Relaxed structures: Sc3NiAl3Si2

The outermost plane of Sc on both faces of a (10-10) film of Sc3NiAl3Si2 was replaced by Mg, Ti or Y. The film has 18 atoms in its cell. They relaxed, at the in-plane lattice that an earlier step gave it.

A (10-10) film of Sc3NiAl3Si2, about 11 Å thick (on the ordered crystal's own axes), relaxed in PBEsol:
18
Lattice="6.5394 0 0 0 3.925 0 0 0 23.306" pbc="T T F"
Sc 1.895 0 6.612
Si 0.059 1.962 6.88
Al 4.054 1.962 7.423
Sc 5.95 0 8.774
Al 1.699 1.962 8.806
Ni 3.252 0 8.868
Al 4.052 1.962 10.143
Si 0.004 1.962 10.716
Sc 1.923 0 11.154
Sc 5.193 0 12.152
Si 3.273 1.962 12.59
Al 0.783 1.962 13.163
Ni 6.522 0 14.438
Sc 2.681 0 14.532
Al 4.968 1.962 14.5
Al 0.784 1.962 15.883
Si 3.328 1.962 16.426
Sc 5.164 0 16.694

A (10-10) film of Sc3NiAl3Si2, about 11 Å thick (on the ordered crystal's own axes), relaxed in r2SCAN:
18
Lattice="6.5394 0 0 0 3.925 0 0 0 23.306" pbc="T T F"
Sc 1.905 0 6.56
Si 0.055 1.962 6.84
Al 4.053 1.962 7.401
Sc 5.951 0 8.744
Al 1.703 1.962 8.778
Ni 3.252 0 8.857
Al 4.045 1.962 10.127
Si 0.003 1.962 10.705
Sc 1.922 0 11.155
Sc 5.191 0 12.151
Si 3.272 1.962 12.601
Al 0.776 1.962 13.179
Ni 6.521 0 14.449
Al 4.972 1.962 14.528
Sc 2.681 0 14.562
Al 0.783 1.962 15.905
Si 3.325 1.962 16.466
Sc 5.174 0 16.747

A (10-10) film of Sc3NiAl3Si2, about 11 Å thick (on the ordered crystal's own axes), with Mg for the outermost Sc, relaxed in PBEsol:
18
Lattice="6.5394 0 0 0 3.925 0 0 0 23.0832" pbc="T T F"
Mg 1.836 0 6.512
Si 0.014 1.962 6.773
Al 4.097 1.962 7.351
Ni 3.25 0 8.742
Sc 6.009 0 8.656
Al 1.695 1.962 8.695
Al 4.057 1.962 10.021
Si 0.005 1.962 10.627
Sc 1.926 0 11.052
Sc 5.196 0 12.031
Si 3.275 1.962 12.456
Al 0.787 1.962 13.062
Ni 6.519 0 14.341
Sc 2.739 0 14.427
Al 4.965 1.962 14.389
Al 0.828 1.962 15.732
Si 3.284 1.962 16.31
Mg 5.105 0 16.571

A (10-10) film of Sc3NiAl3Si2, about 11 Å thick (on the ordered crystal's own axes), with Mg for the outermost Sc, relaxed in r2SCAN:
18
Lattice="6.5394 0 0 0 3.925 0 0 0 23.0832" pbc="T T F"
Mg 1.827 0 6.493
Si 0.012 1.962 6.743
Al 4.1 1.962 7.337
Sc 6.01 0 8.627
Ni 3.249 0 8.723
Al 1.701 1.962 8.662
Al 4.054 1.962 10.007
Si 0.006 1.962 10.621
Sc 1.93 0 11.043
Sc 5.199 0 12.041
Si 3.275 1.962 12.462
Al 0.784 1.962 13.077
Ni 6.518 0 14.36
Al 4.971 1.962 14.421
Sc 2.741 0 14.456
Al 0.83 1.962 15.746
Si 3.282 1.962 16.34
Mg 5.097 0 16.59

A (10-10) film of Sc3NiAl3Si2, about 11 Å thick (on the ordered crystal's own axes), with Ti for the outermost Sc, relaxed in PBEsol:
18
Lattice="6.5394 0 0 0 3.925 0 0 0 23.0832" pbc="T T F"
Ti 1.884 0 6.739
Si 0.162 1.962 6.765
Al 4.015 1.962 7.261
Sc 5.94 0 8.635
Al 1.703 1.962 8.734
Ni 3.242 0 8.751
Al 4.046 1.962 10.038
Si 6.528 1.962 10.595
Sc 1.908 0 11.051
Sc 5.178 0 12.033
Si 3.258 1.962 12.488
Al 0.776 1.962 13.045
Ni 6.512 0 14.333
Al 4.973 1.962 14.35
Sc 2.67 0 14.448
Al 0.745 1.962 15.822
Ti 5.153 0 16.344
Si 3.431 1.962 16.318

A (10-10) film of Sc3NiAl3Si2, about 11 Å thick (on the ordered crystal's own axes), with Ti for the outermost Sc, relaxed in r2SCAN:
18
Lattice="6.5394 0 0 0 3.925 0 0 0 23.0832" pbc="T T F"
Ti 1.903 0 6.692
Si 0.169 1.962 6.723
Al 4.013 1.962 7.241
Sc 5.935 0 8.608
Ni 3.236 0 8.734
Al 1.705 1.962 8.709
Al 4.036 1.962 10.023
Si 6.524 1.962 10.582
Sc 1.904 0 11.051
Sc 5.174 0 12.033
Si 3.255 1.962 12.501
Al 0.767 1.962 13.06
Ni 6.506 0 14.349
Al 4.975 1.962 14.374
Sc 2.665 0 14.475
Al 0.744 1.962 15.842
Ti 5.173 0 16.391
Si 3.439 1.962 16.36

A (10-10) film of Sc3NiAl3Si2, about 11 Å thick (on the ordered crystal's own axes), with Y for the outermost Sc, relaxed in PBEsol:
18
Lattice="6.5394 0 0 0 3.925 0 0 0 23.0832" pbc="T T F"
Y 1.947 0 6.286
Si 0.003 1.962 6.771
Al 4.071 1.962 7.337
Sc 5.946 0 8.667
Al 1.699 1.962 8.678
Ni 3.258 0 8.771
Al 4.042 1.962 10.045
Si 0.002 1.962 10.594
Sc 1.918 0 11.046
Sc 5.188 0 12.037
Si 3.272 1.962 12.49
Al 0.773 1.962 13.039
Ni 6.528 0 14.312
Sc 2.676 0 14.416
Al 4.969 1.962 14.405
Al 0.801 1.962 15.746
Si 3.273 1.962 16.312
Y 5.217 0 16.797

A (10-10) film of Sc3NiAl3Si2, about 11 Å thick (on the ordered crystal's own axes), with Y for the outermost Sc, relaxed in r2SCAN:
18
Lattice="6.5394 0 0 0 3.925 0 0 0 23.0832" pbc="T T F"
Y 1.956 0 6.228
Si 6.536 1.962 6.733
Al 4.071 1.962 7.317
Sc 5.948 0 8.636
Al 1.704 1.962 8.651
Ni 3.259 0 8.761
Al 4.036 1.962 10.029
Si 0.001 1.962 10.584
Sc 1.916 0 11.046
Sc 5.186 0 12.037
Si 3.271 1.962 12.499
Al 0.767 1.962 13.055
Ni 6.528 0 14.322
Sc 2.679 0 14.447
Al 4.974 1.962 14.432
Al 0.801 1.962 15.766
Si 3.266 1.962 16.351
Y 5.226 0 16.856
